Relaxed structures: Ba2PdGe

The outermost plane of Pd on both faces of a (11-20) film of Ba2PdGe was replaced by Ni, Pt or Au. The film has 16 atoms in its cell. They relaxed, at the in-plane lattice that an earlier step gave it.

A (11-20) film of Ba2PdGe, about 9 Å thick (on the ordered crystal's own axes), relaxed in PBEsol:
16
Lattice="9.0167 0.0001 0 -2.2218 7.427 0 0 0 19.713" pbc="T T F"
Ba 4.067 2.523 6.466
Ba 7.804 3.618 6.477
Ge 5.191 5.598 6.47
Pd 6.689 0.564 6.752
Ba -0.01 0.045 8.729
Pd 5.539 4.423 8.706
Ba 2.788 6.236 8.705
Ge 6.232 1.937 8.792
Ge 5.121 5.65 10.921
Pd 6.65 0.709 11.007
Ba 3.899 2.522 11.008
Ba -1.121 3.759 10.984
Pd 5.578 4.278 12.961
Ge 6.302 1.884 13.243
Ba 2.956 6.236 13.247
Ba 6.693 7.331 13.236

A (11-20) film of Ba2PdGe, about 9 Å thick (on the ordered crystal's own axes), with Ni for the outermost Pd, relaxed in PBEsol:
16
Lattice="9.0167 0.0001 0 -2.2218 7.427 0 0 0 19.7813" pbc="T T F"
Ba 4.074 2.553 6.523
Ba 7.787 3.613 6.533
Ge 5.161 5.715 6.56
Ni 6.71 0.507 6.979
Pd 5.546 4.398 8.724
Ba -0.007 0.041 8.794
Ge 6.242 1.889 8.795
Ba 2.786 6.227 8.769
Ba 3.897 2.514 11.013
Ba -1.118 3.755 10.987
Ge 5.131 5.603 10.986
Pd 6.657 0.685 11.058
Ni 5.599 4.221 12.803
Ge 6.272 2.001 13.221
Ba 6.676 7.326 13.249
Ba 2.963 6.266 13.259

A (11-20) film of Ba2PdGe, about 9 Å thick (on the ordered crystal's own axes), with Pt for the outermost Pd, relaxed in PBEsol:
16
Lattice="9.0167 0.0001 0 -2.2218 7.427 0 0 0 19.7813" pbc="T T F"
Ba 4.106 2.481 6.475
Ba 7.797 3.555 6.485
Ge 5.185 5.628 6.452
Pt 6.688 0.553 6.857
Pd 5.534 4.455 8.699
Ba 2.774 6.241 8.731
Ba -0.003 0.061 8.76
Ge 6.219 1.97 8.86
Ge 5.108 5.683 10.921
Ba -1.113 3.774 11.021
Pd 6.645 0.742 11.082
Ba 3.885 2.527 11.05
Pt 5.577 4.266 12.924
Ge 6.296 1.914 13.329
Ba 2.995 6.195 13.307
Ba 6.686 7.269 13.296

A (11-20) film of Ba2PdGe, about 9 Å thick (on the ordered crystal's own axes), with Au for the outermost Pd, relaxed in PBEsol:
16
Lattice="9.0167 0.0001 0 -2.2218 7.427 0 0 0 19.7813" pbc="T T F"
Ba 4.059 2.548 6.452
Ba 7.799 3.664 6.481
Ge 5.201 5.542 6.467
Au 6.694 0.539 6.595
Ba 8.993 0.038 8.796
Ge 6.228 1.966 8.79
Pd 5.535 4.414 8.779
Ba 2.807 6.232 8.775
Pd 6.646 0.701 11.002
Ba 3.918 2.518 11.006
Ba 7.882 3.752 10.986
Ge 5.117 5.68 10.991
Au 5.583 4.252 13.187
Ge 6.312 1.829 13.314
Ba 2.948 6.262 13.329
Ba 6.689 7.377 13.301
